Relaxed structures: Mg3MnO4

In Mg3MnO4, one Mn atom in 6 was replaced by Al, Ni or Cu. All runs used one cell of 48 atoms, in which the atoms and the lattice relaxed.

Al substituting for Mn in Mg3MnO4 (C2/m), 1 in 6, spin-polarized, relaxed in PBEsol:
{"group": "P-1", "cell": {"a": 6.733, "b": 7.972, "c": 9.0, "alpha": 104.77, "beta": 98.72, "gamma": 90.01}, "sites": [["Al", "1a", 0, 0, 0], ["Mg", "1f", 0.5, 0, 0.5], ["Mg", "1g", 0, 0.5, 0.5], ["Mg", "2i", 0.081, 0.8313, 0.4173], ["Mg", "2i", 0.0857, 0.3341, 0.9164], ["Mg", "2i", 0.1672, 0.6655, 0.8328], ["Mg", "2i", 0.2465, 0.9964, 0.7503], ["Mg", "2i", 0.2535, 0.5019, 0.2489], ["Mg", "2i", 0.334, 0.8339, 0.1672], ["Mg", "2i", 0.4118, 0.1645, 0.0856], ["Mg", "2i", 0.4175, 0.6689, 0.5823], ["Mn", "1e", 0.5, 0.5, 0], ["Mn", "2i", 0.1719, 0.1722, 0.3441], ["Mn", "2i", 0.3346, 0.3331, 0.6682], ["O", "2i", 0.0344, 0.4192, 0.7113], ["O", "2i", 0.0371, 0.9189, 0.192], ["O", "2i", 0.114, 0.234, 0.1123], ["O", "2i", 0.1299, 0.7449, 0.6243], ["O", "2i", 0.2022, 0.5842, 0.0429], ["O", "2i", 0.2025, 0.072, 0.5458], ["O", "2i", 0.2737, 0.9211, 0.9621], ["O", "2i", 0.294, 0.4262, 0.4553], ["O", "2i", 0.3666, 0.7551, 0.374], ["O", "2i", 0.3746, 0.2385, 0.879], ["O", "2i", 0.4636, 0.5976, 0.7912], ["O", "2i", 0.4658, 0.0801, 0.2901]]}

Ni substituting for Mn in Mg3MnO4 (C2/m), 1 in 6, spin-polarized, relaxed in PBEsol:
{"group": "P-1", "cell": {"a": 6.725, "b": 7.976, "c": 9.002, "alpha": 75.19, "beta": 81.29, "gamma": 89.99}, "sites": [["Mg", "1f", 0.5, 0, 0.5], ["Mg", "1g", 0, 0.5, 0.5], ["Mg", "2i", 0.082, 0.8316, 0.5828], ["Mg", "2i", 0.088, 0.3364, 0.0836], ["Mg", "2i", 0.1685, 0.6653, 0.1656], ["Mg", "2i", 0.2488, 0.999, 0.2489], ["Mg", "2i", 0.2534, 0.502, 0.7524], ["Mg", "2i", 0.334, 0.8311, 0.8347], ["Mg", "2i", 0.4156, 0.1671, 0.9167], ["Mg", "2i", 0.4183, 0.668, 0.4169], ["Mn", "1a", 0, 0, 0], ["Mn", "2i", 0.1661, 0.1664, 0.668], ["Mn", "2i", 0.333, 0.3331, 0.3341], ["Ni", "1e", 0.5, 0.5, 0], ["O", "2i", 0.037, 0.419, 0.2912], ["O", "2i", 0.0389, 0.9072, 0.7904], ["O", "2i", 0.1264, 0.2586, 0.8775], ["O", "2i", 0.1297, 0.7471, 0.3748], ["O", "2i", 0.2065, 0.0753, 0.4561], ["O", "2i", 0.209, 0.5841, 0.959], ["O", "2i", 0.2945, 0.4248, 0.5441], ["O", "2i", 0.2959, 0.9151, 0.0423], ["O", "2i", 0.3711, 0.753, 0.6243], ["O", "2i", 0.3761, 0.2476, 0.1213], ["O", "2i", 0.4605, 0.5887, 0.2065], ["O", "2i", 0.4626, 0.081, 0.7095]]}
